Relaxed structures: Si2GeSn

One point defect at a time was put into Si2GeSn: Sn vacancy; Ge-on-Sn antisite; Sn interstitial. The perfect cell has 52 atoms. Its lattice was held, and the atoms relaxed.

A neutral Sn vacancy in Si2GeSn (R3m), 52-atom cell, relaxed in PBE:
{"group": "R3", "cell": {"a": 14.828, "c": 20.335}, "sites": [["Ge", "3a", 0, 0, 0.9408], ["Ge", "9b", 0.0251, 0.5979, 0.6066], ["Ge", "9b", 0.0594, 0.1854, 0.2739], ["Ge", "9b", 0.0966, 0.3563, 0.6066], ["Ge", "9b", 0.1268, 0.0927, 0.6026], ["Si", "3a", 0, 0, 0.0597], ["Si", "3a", 0, 0, 0.4352], ["Si", "9b", 0.0243, 0.5871, 0.092], ["Si", "9b", 0.0244, 0.5905, 0.7257], ["Si", "9b", 0.0506, 0.1782, 0.7604], ["Si", "9b", 0.0511, 0.176, 0.393], ["Si", "9b", 0.1004, 0.3578, 0.7259], ["Si", "9b", 0.1047, 0.3614, 0.0934], ["Si", "9b", 0.1759, 0.126, 0.7225], ["Si", "9b", 0.1808, 0.1282, 0.093], ["Sn", "9b", 0.0399, 0.5925, 0.2222], ["Sn", "9b", 0.0548, 0.1816, 0.8893], ["Sn", "9b", 0.1212, 0.3733, 0.2233], ["Sn", "9b", 0.1817, 0.1237, 0.2224]]}

A neutral Ge-on-Sn antisite in Si2GeSn (R3m), 52-atom cell, relaxed in PBE:
{"group": "R3", "cell": {"a": 14.828, "c": 20.335}, "sites": [["Ge", "3a", 0, 0, 0.5559], ["Ge", "3a", 0, 0, 0.9398], ["Ge", "9b", 0.0253, 0.5918, 0.6066], ["Ge", "9b", 0.0527, 0.1796, 0.275], ["Ge", "9b", 0.1018, 0.3603, 0.6063], ["Ge", "9b", 0.1701, 0.1223, 0.6032], ["Si", "3a", 0, 0, 0.0587], ["Si", "3a", 0, 0, 0.4335], ["Si", "9b", 0.0241, 0.5887, 0.0923], ["Si", "9b", 0.0256, 0.59, 0.7255], ["Si", "9b", 0.0511, 0.1789, 0.3942], ["Si", "9b", 0.0512, 0.1792, 0.7592], ["Si", "9b", 0.1023, 0.3584, 0.0938], ["Si", "9b", 0.1026, 0.3592, 0.7252], ["Si", "9b", 0.1776, 0.1271, 0.7231], ["Si", "9b", 0.1795, 0.1281, 0.0934], ["Sn", "9b", 0.027, 0.5885, 0.2217], ["Sn", "9b", 0.0534, 0.1799, 0.8885], ["Sn", "9b", 0.1045, 0.3599, 0.2232], ["Sn", "9b", 0.1797, 0.1269, 0.2228]]}

A neutral Sn interstitial in Si2GeSn (R3m), 52-atom cell, relaxed in PBE:
53
Lattice="-6.1688 -5.9359 -6.7785 -2.0563 8.3103 -6.7785 8.225 -2.3744 -6.7785" pbc="T T T"
Si -1.245 1.52 -16.36
Si 2.115 -1.165 -15.952
Si -2.028 -1.31 -15.87
Si 2.11 -3.514 -15.3
Si -0.001 -0.17 -15.21
Si -4.059 -0.051 -15.246
Si 2.503 3.801 -15.121
Ge 2.068 -3.556 -12.879
Ge -2.021 -3.581 -12.83
Ge -4.081 -0.027 -12.834
Ge 0.037 -0.009 -12.814
Ge 4.142 -0.006 -12.832
Ge -2.041 3.545 -12.799
Ge 2.142 3.592 -12.769
Sn 2.015 -6.034 -11.973
Sn -4.077 -2.396 -11.789
Sn 0.022 -2.386 -11.765
Sn 4.124 -2.382 -11.775
Sn -6.13 1.163 -11.789
Sn -2.035 1.164 -11.782
Sn 2.094 1.189 -11.792
Sn 0.035 4.766 -11.815
Sn 4.181 4.77 -11.706
Sn 2.277 -4.416 -9.559
Si -2.139 -5.993 -9.153
Si -4.099 -2.365 -9.168
Si 2.057 1.149 -9.163
Si -2.051 1.212 -9.16
Si 6.234 1.264 -9.193
Si 0.069 4.736 -9.177
Si -3.942 4.789 -9.152
Si -0.022 -2.363 -9.139
Si 4.276 -2.208 -9.148
Si 6.276 -1.068 -8.554
Si -4.135 -4.735 -8.467
Si 2.083 -1.202 -8.477
Si -2.075 -1.142 -8.47
Si 4.111 2.281 -8.463
Si -4.07 2.419 -8.463
Si 0.02 2.371 -8.479
Si -1.935 5.964 -8.48
Si -0.218 -4.737 -8.412
Ge 6.09 -1.247 -6.167
Ge -2.044 -1.163 -6.061
Ge 2.079 -1.165 -6.066
Ge 0.025 2.389 -6.068
Ge -2.031 5.956 -6.068
Ge -4.037 -4.776 -6.047
Sn -2.02 -3.522 -4.993
Sn 0.021 0.017 -5.028
Sn 4.137 -0.004 -4.991
Sn -2.03 3.58 -5.031
Si 0.034 0.025 -2.406
